Relaxed structures: InGaO3

A uniaxial stress strained InGaO3 along [010]. Positive strain is tensile. Indices refer to the conventional cell of the ordered crystal (C2/m). The atoms and the rest of the lattice relaxed, so that the only stress is the imposed one.

InGaO3 (C2/m), -0.5% uniaxial strain along [010], relaxed in PBEsol (ABINIT):
{"group": "C2/m", "cell": {"a": 13.028, "b": 3.217, "c": 6.021, "beta": 101.75}, "sites": [["Ga", "4i", 0.0903, 0, 0.7932], ["In", "4i", 0.1534, 0.5, 0.3121], ["O", "4i", 0.0159, 0.5, 0.7475], ["O", "4i", 0.1599, 0, 0.0894], ["O", "4i", 0.1714, 0, 0.5696]]}

InGaO3 (C2/m), -1% uniaxial strain along [010], relaxed in PBEsol (ABINIT):
{"group": "C2/m", "cell": {"a": 13.061, "b": 3.201, "c": 6.025, "beta": 101.72}, "sites": [["Ga", "4i", 0.0902, 0, 0.7928], ["In", "4i", 0.1535, 0.5, 0.312], ["O", "4i", 0.0154, 0.5, 0.747], ["O", "4i", 0.16, 0, 0.0885], ["O", "4i", 0.1715, 0, 0.5699]]}

InGaO3 (C2/m), -1.5% uniaxial strain along [010], relaxed in PBEsol (ABINIT):
{"group": "C2/m", "cell": {"a": 13.091, "b": 3.184, "c": 6.029, "beta": 101.68}, "sites": [["Ga", "4i", 0.0902, 0, 0.7926], ["In", "4i", 0.1536, 0.5, 0.312], ["O", "4i", 0.015, 0.5, 0.7466], ["O", "4i", 0.1602, 0, 0.0877], ["O", "4i", 0.1716, 0, 0.5703]]}

InGaO3 (C2/m), -1.5% uniaxial strain along [010], other dimensions held, relaxed in PBEsol (ABINIT):
{"group": "C2/m", "cell": {"a": 12.996, "b": 3.184, "c": 6.017, "beta": 101.79}, "sites": [["Ga", "4i", 0.0907, 0, 0.7929], ["In", "4i", 0.1538, 0.5, 0.3111], ["O", "4i", 0.0152, 0.5, 0.7477], ["O", "4i", 0.1617, 0, 0.0878], ["O", "4i", 0.1712, 0, 0.5691]]}
